Monoclinic Ag4Zn from first principles

The starting structure is a calculated one from the Alexandria database (agm003194924).

The geometry is from r2SCAN (our DFT code, 500 eV cutoff) under symmetry constraints. Values from PBEsol (our DFT code) and the machine-learned potential MACE-MPA-0 follow a separate relaxation.

Computing times, on virtual CPUs of a shared AMD EPYC server
Method | k-points | One run
r2SCAN (our DFT code) | 11×11×9 | 2 min on 1 CPU
r2SCAN (VASP) | 11×11×9 | not given
PBEsol (our DFT code) | 11×11×9 | 91 s on 1 CPU
r2SCAN+SOC (our DFT code) | 11×11×9 | 86 s on 4 CPUs
HSE06 (our DFT code) | 10×10×9 | 76 s on 8 CPUs
HSEsol (our DFT code) | 10×10×9 | 2 min on 8 CPUs
MACE-MPA-0 | n/a | under 1 s on 1 CPU
One run is the wall time to compute the 5-atom cell from scratch, at fixed geometry with those k-points, plus any analysis of its bands, orbitals and charges, which differs between methods.

The relaxed crystal lies within 0.1 Å of the higher symmetry I4/m. In a test of crystals so near a higher symmetry, about one in twenty had stopped over 1 meV per atom short of its minimum. The density of states is a broadened average over interpolated bands, and can be 20% or more from the value at the Fermi level itself.

Property | r2SCAN | PBEsol | MACE-MPA-0
Formation energy (eV/atom) | −0.006 | −0.027 | −0.024
Volume per atom (Å³) | 16.64 | 16.12 | 17.36
Bulk modulus (GPa) | n/a | 118 | 79
Density of states at E_F (states/eV per atom) | 0.26 | 0.27 | n/a
Shear modulus (GPa) | n/a | 27 | 20
Debye temperature from elasticity (K) | n/a | 216 | 188
Highest phonon at Γ (cm⁻¹) | n/a | 171 | 143

It has no band gap in r2SCAN. It has none in HSE06 or HSEsol either.

At 0 K, PBEsol finds no imaginary vibration at the zone centre.

{"space_group": "C2/m (No. 12)", "abc_angstrom": [9.044, 4.066, 6.382], "angles": [90, 134.84, 90], "sites": [["Zn", "2a", 0, 0, 0], ["Ag", "4i", 0.2019, 0, 0.5988], ["Ag", "4i", 0.3972, 0, 0.1945]]}